Relaxed structures: MgPd9Zn2

In MgPd9Zn2, one Zn atom in 8 was replaced by Al or Hg. All runs used one cell of 48 atoms, in which the atoms and the lattice relaxed.

MgPd9Zn2 (P4/mmm), relaxed in r2SCAN:
{"group": "P4/mmm", "cell": {"a": 3.896, "c": 11.653}, "sites": [["Mg", "1a", 0, 0, 0], ["Pd", "1c", 0.5, 0.5, 0], ["Pd", "2e", 0, 0.5, 0.5], ["Pd", "2h", 0.5, 0.5, 0.3348], ["Pd", "4i", 0, 0.5, 0.1713], ["Zn", "2g", 0, 0, 0.3368]]}

MgPd9Zn2 (P4/mmm), relaxed in PBEsol:
{"group": "P4/mmm", "cell": {"a": 3.866, "c": 11.593}, "sites": [["Mg", "1a", 0, 0, 0], ["Pd", "1c", 0.5, 0.5, 0], ["Pd", "2e", 0, 0.5, 0.5], ["Pd", "2h", 0.5, 0.5, 0.335], ["Pd", "4i", 0, 0.5, 0.1714], ["Zn", "2g", 0, 0, 0.3365]]}

Al substituting for Zn in MgPd9Zn2 (P4/mmm), 1 in 8, relaxed in r2SCAN:
{"group": "I4mm", "cell": {"a": 7.795, "c": 23.297}, "sites": [["Al", "2a", 0, 0, 0.1683], ["Mg", "2a", 0, 0, 0.5002], ["Mg", "2a", 0, 0, 0.9999], ["Mg", "4b", 0, 0.5, 0.4999], ["Pd", "8c", 0.2491, 0.2491, 0.1674], ["Pd", "8c", 0.2498, 0.2498, 0.3325], ["Pd", "8c", 0.2499, 0.2499, 0.0001], ["Pd", "8d", 0, 0.2488, 0.2496], ["Pd", "8d", 0, 0.249, 0.0859], ["Pd", "8d", 0, 0.25, 0.9143], ["Pd", "8d", 0, 0.2501, 0.4144], ["Pd", "8d", 0, 0.2502, 0.5858], ["Pd", "8d", 0, 0.2503, 0.75], ["Zn", "2a", 0, 0, 0.3318], ["Zn", "2a", 0, 0, 0.6684], ["Zn", "2a", 0, 0, 0.8314], ["Zn", "4b", 0, 0.5, 0.1684], ["Zn", "4b", 0, 0.5, 0.3317]]}

Al substituting for Zn in MgPd9Zn2 (P4/mmm), 1 in 8, relaxed in PBEsol:
{"group": "I4mm", "cell": {"a": 7.736, "c": 23.172}, "sites": [["Al", "2a", 0, 0, 0.1679], ["Mg", "2a", 0, 0, 0.5001], ["Mg", "2a", 0, 0, 0.9999], ["Mg", "4b", 0, 0.5, 0.4999], ["Pd", "8c", 0.2493, 0.2493, 0.1676], ["Pd", "8c", 0.2498, 0.2498, 0.3324], ["Pd", "8c", 0.25, 0.25, 0.0001], ["Pd", "8d", 0, 0.2491, 0.2497], ["Pd", "8d", 0, 0.2493, 0.0859], ["Pd", "8d", 0, 0.25, 0.9143], ["Pd", "8d", 0, 0.2501, 0.5858], ["Pd", "8d", 0, 0.2501, 0.4143], ["Pd", "8d", 0, 0.2502, 0.75], ["Zn", "2a", 0, 0, 0.3321], ["Zn", "2a", 0, 0, 0.6681], ["Zn", "2a", 0, 0, 0.8318], ["Zn", "4b", 0, 0.5, 0.1681], ["Zn", "4b", 0, 0.5, 0.3319]]}

Hg substituting for Zn in MgPd9Zn2 (P4/mmm), 1 in 8, relaxed in r2SCAN:
{"group": "I4mm", "cell": {"a": 7.812, "c": 23.413}, "sites": [["Hg", "2a", 0, 0, 0.1683], ["Mg", "2a", 0, 0, 0.0003], ["Mg", "2a", 0, 0, 0.4989], ["Mg", "4b", 0, 0.5, 0.4989], ["Pd", "8c", 0.2446, 0.2446, 0.6674], ["Pd", "8c", 0.2488, 0.2488, 0.8334], ["Pd", "8c", 0.2494, 0.2494, 0.4992], ["Pd", "8d", 0, 0.2483, 0.7511], ["Pd", "8d", 0, 0.2485, 0.5843], ["Pd", "8d", 0, 0.2497, 0.9147], ["Pd", "8d", 0, 0.2499, 0.414], ["Pd", "8d", 0, 0.2554, 0.084], ["Pd", "8d", 0, 0.2556, 0.252], ["Zn", "2a", 0, 0, 0.3315], ["Zn", "2a", 0, 0, 0.6683], ["Zn", "2a", 0, 0, 0.8326], ["Zn", "4b", 0, 0.5, 0.1685], ["Zn", "4b", 0, 0.5, 0.3327]]}

Hg substituting for Zn in MgPd9Zn2 (P4/mmm), 1 in 8, relaxed in PBEsol:
{"group": "I4mm", "cell": {"a": 7.747, "c": 23.293}, "sites": [["Hg", "2a", 0, 0, 0.1682], ["Mg", "2a", 0, 0, 0.0004], ["Mg", "2a", 0, 0, 0.499], ["Mg", "4b", 0, 0.5, 0.499], ["Pd", "8c", 0.245, 0.245, 0.6675], ["Pd", "8c", 0.2489, 0.2489, 0.8332], ["Pd", "8c", 0.2494, 0.2494, 0.4993], ["Pd", "8d", 0, 0.2484, 0.751], ["Pd", "8d", 0, 0.2486, 0.5845], ["Pd", "8d", 0, 0.2497, 0.9146], ["Pd", "8d", 0, 0.2499, 0.4139], ["Pd", "8d", 0, 0.2551, 0.0842], ["Pd", "8d", 0, 0.2552, 0.2518], ["Zn", "2a", 0, 0, 0.3315], ["Zn", "2a", 0, 0, 0.6682], ["Zn", "2a", 0, 0, 0.8326], ["Zn", "4b", 0, 0.5, 0.1684], ["Zn", "4b", 0, 0.5, 0.3327]]}
